Relaxed structures: Ta2MoSi2C5

The amount of Nb in Ta2MoSi2C5 was varied, by putting it in place of one Ta atom (site 1 of 2) in cells of 40 and 20 atoms. In each cell the atoms and the lattice relaxed.

Ta2MoSi2C5 (P3m1), relaxed in HSE12:
{"group": "P3m1", "cell": {"a": 3.204, "c": 13.718}, "sites": [["C", "1a", 0, 0, 0.3419], ["C", "1b", "1/3", "2/3", 0.5679], ["C", "1b", "1/3", "2/3", 0.9562], ["C", "1c", "2/3", "1/3", 0.1371], ["C", "1c", "2/3", "1/3", 0.7439], ["Mo", "1a", 0, 0, 0.1989], ["Si", "1c", "2/3", "1/3", 0.5973], ["Si", "1c", "2/3", "1/3", 0.9997], ["Ta", "1b", "1/3", "2/3", 0.4056], ["Ta", "1b", "1/3", "2/3", 0.8016]]}

Ta2MoSi2C5 (P3m1), relaxed in HSE06:
{"group": "P3m1", "cell": {"a": 3.207, "c": 13.744}, "sites": [["C", "1a", 0, 0, 0.342], ["C", "1b", "1/3", "2/3", 0.5675], ["C", "1b", "1/3", "2/3", 0.9563], ["C", "1c", "2/3", "1/3", 0.1372], ["C", "1c", "2/3", "1/3", 0.7436], ["Mo", "1a", 0, 0, 0.1988], ["Si", "1c", "2/3", "1/3", 0.5975], ["Si", "1c", "2/3", "1/3", 0.9996], ["Ta", "1b", "1/3", "2/3", 0.4057], ["Ta", "1b", "1/3", "2/3", 0.8018]]}

Nb substituting for Ta (site 1 of 2) in Ta2MoSi2C5 (P3m1), 12.5% Nb, relaxed in r2SCAN:
{"group": "P3m1", "cell": {"a": 6.431, "c": 13.79}, "sites": [["C", "1a", 0, 0, 0.5695], ["C", "1a", 0, 0, 0.956], ["C", "1b", "1/3", "2/3", 0.3433], ["C", "1c", "2/3", "1/3", 0.1365], ["C", "1c", "2/3", "1/3", 0.7428], ["C", "3d", 0, 0.5, 0.9563], ["C", "3d", 0.0001, 0.5001, 0.5673], ["C", "3d", 0.1671, 0.3342, 0.1365], ["C", "3d", 0.1671, 0.3342, 0.7434], ["C", "3d", 0.3335, 0.1668, 0.3423], ["Mo", "1b", "1/3", "2/3", 0.1989], ["Mo", "3d", 0.3329, 0.1665, 0.1985], ["Nb", "1a", 0, 0, 0.4068], ["Si", "1c", "2/3", "1/3", 0.5975], ["Si", "1c", "2/3", "1/3", 0.9993], ["Si", "3d", 0.1666, 0.3332, 0.9993], ["Si", "3d", 0.1667, 0.3334, 0.5979], ["Ta", "1a", 0, 0, 0.8013], ["Ta", "3d", 0.5003, 0.0006, 0.8018], ["Ta", "3d", 0.5003, 0.0006, 0.4061]]}

Nb substituting for Ta (site 1 of 2) in Ta2MoSi2C5 (P3m1), 12.5% Nb, relaxed in PBEsol:
{"group": "P3m1", "cell": {"a": 6.393, "c": 13.79}, "sites": [["C", "1a", 0, 0, 0.5683], ["C", "1a", 0, 0, 0.9565], ["C", "1b", "1/3", "2/3", 0.3429], ["C", "1c", "2/3", "1/3", 0.137], ["C", "1c", "2/3", "1/3", 0.7419], ["C", "3d", 0.0001, 0.5001, 0.5663], ["C", "3d", 0.1671, 0.3341, 0.7425], ["C", "3d", 0.1672, 0.3344, 0.137], ["C", "3d", 0.3329, 0.1664, 0.3418], ["C", "3d", 0.5, 0, 0.9568], ["Mo", "1b", "1/3", "2/3", 0.1993], ["Mo", "3d", 0.3329, 0.1664, 0.1988], ["Nb", "1a", 0, 0, 0.4075], ["Si", "1c", "2/3", "1/3", 0.5977], ["Si", "1c", "2/3", "1/3", 0.999], ["Si", "3d", 0.1666, 0.3333, 0.9989], ["Si", "3d", 0.1667, 0.3334, 0.5979], ["Ta", "1a", 0, 0, 0.8021], ["Ta", "3d", 0.5002, 0.0004, 0.8026], ["Ta", "3d", 0.5004, 0.0008, 0.4067]]}

Nb substituting for Ta (site 1 of 2) in Ta2MoSi2C5 (P3m1), 12.5% Nb, relaxed in HSE12:
{"group": "P3m1", "cell": {"a": 6.409, "c": 13.713}, "sites": [["C", "1a", 0, 0, 0.5702], ["C", "1a", 0, 0, 0.9559], ["C", "1b", "1/3", "2/3", 0.3422], ["C", "1c", "2/3", "1/3", 0.1371], ["C", "1c", "2/3", "1/3", 0.7433], ["C", "3d", 0, 0.5, 0.9563], ["C", "3d", 0.0003, 0.5001, 0.5675], ["C", "3d", 0.1673, 0.3347, 0.1372], ["C", "3d", 0.1675, 0.335, 0.7445], ["C", "3d", 0.332, 0.166, 0.3415], ["Mo", "1b", "1/3", "2/3", 0.1991], ["Mo", "3d", 0.3325, 0.1663, 0.1988], ["Nb", "1a", 0, 0, 0.4062], ["Si", "1c", "2/3", "1/3", 0.5963], ["Si", "1c", "2/3", "1/3", 0.9996], ["Si", "3d", 0.1663, 0.3325, 0.9996], ["Si", "3d", 0.1668, 0.3336, 0.5974], ["Ta", "1a", 0, 0, 0.8007], ["Ta", "3d", 0.5004, 0.0007, 0.4052], ["Ta", "3d", 0.5007, 0.0014, 0.8019]]}

Nb substituting for Ta (site 1 of 2) in Ta2MoSi2C5 (P3m1), 12.5% Nb, relaxed in HSE06:
{"group": "P3m1", "cell": {"a": 6.415, "c": 13.74}, "sites": [["C", "1a", 0, 0, 0.5695], ["C", "1a", 0, 0, 0.9561], ["C", "1b", "1/3", "2/3", 0.3423], ["C", "1c", "2/3", "1/3", 0.1373], ["C", "1c", "2/3", "1/3", 0.7432], ["C", "3d", 0, 0.5, 0.9564], ["C", "3d", 0.0002, 0.5001, 0.5673], ["C", "3d", 0.1672, 0.3344, 0.1372], ["C", "3d", 0.1673, 0.3345, 0.7441], ["C", "3d", 0.3323, 0.1662, 0.3416], ["Mo", "1b", "1/3", "2/3", 0.199], ["Mo", "3d", 0.3326, 0.1663, 0.1987], ["Nb", "1a", 0, 0, 0.4062], ["Si", "1c", "2/3", "1/3", 0.5968], ["Si", "1c", "2/3", "1/3", 0.9996], ["Si", "3d", 0.1665, 0.333, 0.9996], ["Si", "3d", 0.1667, 0.3335, 0.5974], ["Ta", "1a", 0, 0, 0.8012], ["Ta", "3d", 0.5003, 0.0007, 0.4054], ["Ta", "3d", 0.5005, 0.0009, 0.8019]]}

Nb substituting for Ta (site 1 of 2) in Ta2MoSi2C5 (P3m1), 25% Nb, relaxed in r2SCAN:
20
Lattice="3.2153 0 0 -1.6076 2.7845 0 0 0 27.6012" pbc="T T T"
C 1.608 0.928 1.882
Mo 0 0 2.735
C 0 0 4.707
Nb 0 1.856 5.603
C 0 1.856 7.854
Si 1.608 0.928 8.255
C 1.608 0.928 10.267
Ta 0 1.856 11.069
C 0 1.856 13.201
Si 1.608 0.928 13.795
C 1.608 0.928 15.687
Mo 0 0 16.543
C 0 0 18.535
Ta 0 1.856 19.406
C 0 1.856 21.624
Si 1.608 0.928 22.053
C 1.608 0.928 24.047
Ta 0 1.856 24.863
C 0 1.856 26.997
Si 1.608 0.928 27.589

Nb substituting for Ta (site 1 of 2) in Ta2MoSi2C5 (P3m1), 25% Nb, relaxed in PBEsol:
20
Lattice="3.1961 0 0 -1.5981 2.7679 0 0 0 27.5889" pbc="T T T"
C 1.598 0.923 1.889
Mo 0 0 2.742
C 0 0 4.705
Nb 0 1.845 5.611
C 0 1.845 7.835
Si 1.598 0.923 8.247
C 1.598 0.923 10.246
Ta 0 1.845 11.071
C 0 1.845 13.198
Si 1.598 0.923 13.782
C 1.598 0.923 15.684
Mo 0 0 16.538
C 0 0 18.518
Ta 0 1.845 19.407
C 0 1.845 21.605
Si 1.598 0.923 22.043
C 1.598 0.923 24.028
Ta 0 1.845 24.865
C 0 1.845 26.992
Si 1.598 0.923 27.575

Nb substituting for Ta (site 1 of 2) in Ta2MoSi2C5 (P3m1), 25% Nb, relaxed in HSE12:
20
Lattice="3.205 0 0 -1.6025 2.7756 0 0 0 27.4182" pbc="T T T"
C 1.602 0.925 1.883
Mo 0 0 2.727
C 0 0 4.674
Nb 0 1.85 5.557
C 0 1.85 7.808
Si 1.602 0.925 8.177
C 1.602 0.925 10.214
Ta 0 1.85 10.987
C 0 1.85 13.104
Si 1.602 0.925 13.704
C 1.602 0.925 15.584
Mo 0 0 16.433
C 0 0 18.394
Ta 0 1.85 19.269
C 0 1.85 21.494
Si 1.602 0.925 21.895
C 1.602 0.925 23.909
Ta 0 1.85 24.698
C 0 1.85 26.819
Si 1.602 0.925 27.415

Nb substituting for Ta (site 1 of 2) in Ta2MoSi2C5 (P3m1), 25% Nb, relaxed in HSE06:
20
Lattice="3.2075 0 0 -1.6038 2.7778 0 0 0 27.4766" pbc="T T T"
C 1.604 0.926 1.887
Mo 0 0 2.731
C 0 0 4.684
Nb 0 1.852 5.57
C 0 1.852 7.818
Si 1.604 0.926 8.199
C 1.604 0.926 10.23
Ta 0 1.852 11.013
C 0 1.852 13.135
Si 1.604 0.926 13.732
C 1.604 0.926 15.62
Mo 0 0 16.467
C 0 0 18.436
Ta 0 1.852 19.311
C 0 1.852 21.535
Si 1.604 0.926 21.945
C 1.604 0.926 23.955
Ta 0 1.852 24.753
C 0 1.852 26.878
Si 1.604 0.926 27.472
